Magnetic moments of CsBaCrO3 (Cmce)

The starting structure is that of KBaFeO3 (Cmce), with Fe replaced by Cr, and K replaced by Cs.

VASP relaxed the atoms and the lattice in PBE+U, with PBE PAW potentials (O, Cr_pv, Cs_sv, Ba_sv_GW), a 520 eV cutoff, Gaussian smearing of 0.05 eV, U = 3.7 eV on Cr d and 4×4×2 k-points along the computed cell's own vectors. r2SCAN was run once at that geometry, with no U, from the same starting spins. Its potential for Cr has the 3p shell in the core. The spins are collinear and spin–orbit coupling is left out, so no moment has an orbital part. An atom's moment is the part within a sphere round it, so the atoms' moments needn't add up to the cell's. In a test, such moments on V to Ni lay typically 0.2 to 0.4 μB from measured ordered moments. In a test, a search of spin orders like the one below ended with antiparallel spins for three in four known antiferromagnets, and with parallel ones for seven in eight ferromagnets.

Computing times, on virtual CPUs of a shared server
Method | k-points | Work | Runs | Total CPU time
PBE+U (VASP) | 4×4×2 | 1 cell of 24 atoms, relaxed | 6 | 8.3 h
r2SCAN (VASP) | 4×4×2 | 1 cell of 24 atoms, fixed geometry | 1 | 2 h
A total includes any relaxation, mostly from another method's geometry, and further runs for band edges, spin states, other properties or references, whose cells and meshes can differ.

The PBE+U formation energy is against the pure elements, each relaxed by the same method but with no U on Cr. It includes the fitted corrections of Wang et al. (2021) that the Materials Project uses: −0.687 eV for each O and −1.999 eV for each Cr. In a test on known compounds, such values lay typically 0.05 eV per atom from measured enthalpies, and over 0.18 in one case of ten. It doesn't show whether the crystal is stable against other compounds.

The crystal is orthorhombic (Cmce). Its 24-atom cell in extended XYZ format, in Å:
24
Lattice="3.0233 -6.0115 0 3.0233 6.0115 0 0 0 13.305" pbc="T T T"
O 1.512 -2.929 3.326
O 1.512 2.929 9.979
O 4.535 2.929 9.979
O 4.535 -2.929 3.326
O 3.023 -5.105 5.155
O 3.023 5.105 8.15
O 3.023 -0.907 11.808
O 3.023 3.797 0.646
O 3.023 -2.215 6.007
O 3.023 2.215 7.298
O 3.023 -3.797 12.659
O 3.023 0.907 1.497
Cr 3.023 -2.684 11.151
Cr 3.023 3.327 8.806
Cr 3.023 2.684 2.154
Cr 3.023 -3.327 4.499
Cs 3.023 -5.523 1.91
Cs 3.023 5.523 11.395
Cs 3.023 -0.488 8.563
Cs 3.023 0.488 4.742
Ba 3.023 4.23 5.6
Ba 3.023 1.782 12.253
Ba 3.023 -1.782 1.052
Ba 3.023 -4.23 7.705

Spin moments in μB, in the same order of atoms:
PBE+U: −0.09 −0.09 −0.09 −0.09 −0.04 −0.04 −0.04 −0.04 −0.04 −0.04 −0.04 −0.04 3.00 3.00 3.00 3.00 0.00 0.00 0.00 0.00 0.00 0.00 0.00 0.00
r2SCAN: −0.04 −0.04 −0.04 −0.04 0.00 0.00 0.00 0.00 0.00 0.00 0.00 0.00 2.84 2.84 2.84 2.84 0.00 0.00 0.00 0.00 0.00 0.00 0.00 0.00

Property | Method and value
Net spin moment of the 24-atom cell | PBE+U gives 12.00 μB, r2SCAN gives 12.00 μB
Formation energy | PBE+U gives −2.234 eV/atom
Volume | PBE+U gives 20.15 Å³ per atom

In PBE+U the state given has parallel spins, and a gap at the computed k-points. Its spins started with sizes of 4 μB on Cr. The crystal was first relaxed from a start with parallel spins, and two other patterns of signs were then tried at that geometry. The first state is the one given. The nearest other had antiparallel spins that cancel, and lay within 1 meV per atom of Cr of it, above or below. So small a difference leaves the true order open. The relaxation kept the symmetry of the atoms and their starting spins. Any distortions of under 0.02 Å were then averaged out.